Trigonal W5Se6Te4 from first principles

W5Se6Te4 was modelled from Pt5Se6Te4 (P-3m1; itself made from PtSe2 by substitution) by replacing Pt by W.

The geometry is from r2SCAN+rVV10 (500 eV cutoff) under symmetry constraints. Single-point runs followed with the hybrid HSE06 and the hybrid HISS. Values from rVV10 follow a separate relaxation.

Computing times, on virtual CPUs of a shared Intel Xeon server
Method | k-points | One run
r2SCAN+rVV10 | 9×9×1 | 52 s on 2 CPUs
rVV10 | 9×9×1 | 48 s on 1 CPU
r2SCAN | 9×9×1 | 1.9 min on 2 CPUs
HSE06 | 9×9×1 | 82 s on 8 CPUs
HISS | 9×9×1 | 1.7 min on 8 CPUs
One run is the wall time to compute the 15-atom cell from scratch, at fixed geometry with those k-points, plus any analysis of its bands, orbitals and charges, which differs between methods.

The cell's proportions changed by 51% as it relaxed. A machine-learned potential finds that this structure, once disturbed, distorts and gains at least 173 meV per atom. HSE06 tends to make a metal's bands too wide and its moments too large, so a GGA is often nearer to measurement. HISS tends to make a metal's bands too wide and its moments too large, so a GGA is often nearer to measurement. HISS is a doubly range-separated hybrid on PBE, with exact exchange only at middle range. The density of states is a broadened average over interpolated bands, and can be 20% or more from the value at the Fermi level itself.

data_W5Se6Te4
_symmetry_space_group_name_H-M 'P-3m1'
_symmetry_Int_Tables_number 164
_cell_length_a 3.398
_cell_length_b 3.398
_cell_length_c 34.142
_cell_angle_alpha 90
_cell_angle_beta 90
_cell_angle_gamma 120
loop_
_atom_site_label
_atom_site_fract_x
_atom_site_fract_y
_atom_site_fract_z
Se1 0.3333 0.6667 0.1592
Se2 0.6667 0.3333 0.2498
Se3 0.3333 0.6667 0.3454
Te1 0.6667 0.3333 0.056
Te2 0.6667 0.3333 0.4448
W1 0 0 0.2976
W2 0 0 0.1122
W3 0 0 0.5

Property | Method and value
Formation energy (eV/atom) | r2SCAN+rVV10 gives −0.137, rVV10 gives −0.029
Volume per atom (Å³) | r2SCAN+rVV10 gives 22.76, rVV10 gives 23.51
Density of states within 0.4 eV of E_F (states/eV per atom) | r2SCAN+rVV10 gives 0.38, HSE06 gives 0.29, rVV10 gives 0.47, HISS gives 0.28
Highest phonon at Γ (cm⁻¹) | rVV10 gives 246

It has no band gap in r2SCAN+rVV10. It has none in HSE06 or HISS either.

At 0 K, r2SCAN+rVV10 finds a vibration that is very soft or unstable.